Co4FeRu3 (Im-3m)

This crystal was modelled from CoFe (Pm-3m) by replacing 75% of the Fe by Mn in an ordered pattern, then replacing Mn by Ru.

Method
Structure relaxed by r2SCAN in our DFT code. Relaxed separately: the hybrid HSE06 (our DFT code) and PBEsol (our DFT code).

Computing times, on virtual CPUs of a shared AMD EPYC server
Method | k-points | One run
r2SCAN (our DFT code) | 9×9×9 | 83 s on 1 CPU
PBEsol (our DFT code) | 9×9×9 | 45 s on 1 CPU
SCAN+rVV10 (VASP) | 9×9×9 | not given
r2SCAN (our DFT code, second run) | 9×9×9 | 42 s on 1 CPU
HSE06 (our DFT code) | 7×7×7 | 41 s on 12 CPUs
PBEsol+DMFT (w2dynamics) | 14×14×14 | not given
One run is the wall time to compute the 8-atom cell from scratch, at fixed geometry with those k-points, plus any analysis of its bands, orbitals and charges, which differs between methods. DMFT's k-points and times are for primitive cells, which can have fewer atoms, and one run covers its bands and all the iterations of its loop.

A machine-learned potential finds that this structure, once disturbed, distorts and gains at least 151 meV per atom. r2SCAN tends to overstate a metal's moments. HSE06 tends to make a metal's bands too wide and its moments too large, so a GGA is often nearer to measurement. The density of states is a broadened average over interpolated bands, and can be 20% or more from the value at the Fermi level itself. Bulk Co4FeRu3 was computed with parallel spins. At its relaxed geometry under PBEsol, the lower of two antiparallel starts ends about 55 meV per magnetic atom higher, and no other order was tried. That test may not hold for r2SCAN, which finds much larger moments.

Structure
The crystal is cubic (Im-3m). Its primitive cell in POSCAR format:
Co4FeRu3
1.0
2.9432 2.9432 2.9432
-2.9432 2.9432 -2.9432
-2.9432 2.9432 2.9432
Ru Fe Co
3 1 4
Direct
0 0 0
0 0.5 0.5
0.5 0 0.5
0.5 0.5 0
0.5 0 0
0.5 0.5 0.5
0 0 0.5
0 0.5 0

Properties
Property | r2SCAN | HSE06 | PBEsol
Formation energy (eV/atom) | 0.064 | −0.227 | 0.308
Spin moment per atom (μB) | 2.12 | 2.24 | 1.46
Volume per atom (Å³) | 12.75 | 12.99 | 11.99
Density of states at E_F (states/eV per atom) | 0.64 | 0.36 | 1.54

It has no band gap in r2SCAN, and the states at the Fermi level are mainly Ru d and Co d. It has none in HSE06 either. LDA in the program VASP disagrees on the density of states at E_F, giving 2.13 states/eV per atom. Dynamical mean-field theory (PBEsol+DMFT in w2dynamics; U = 7.3 eV and J = 0.88 eV on Co d; U = 6.6 eV and J = 0.82 eV on Fe d; U = 4.7 eV and J = 0.62 eV on Ru d) describes the paramagnet at 600 K. Such results depend on U and J. The paramagnet is a metal whose carriers scatter off the localised d electrons of Fe, so no mass enhancement is given. It has unscreened d moments of up to 2.6 μB.

Stability
At 0 K, r2SCAN finds no imaginary vibration at the zone centre, though PBEsol finds it unstable against strain. In r2SCAN it is unstable against its elements.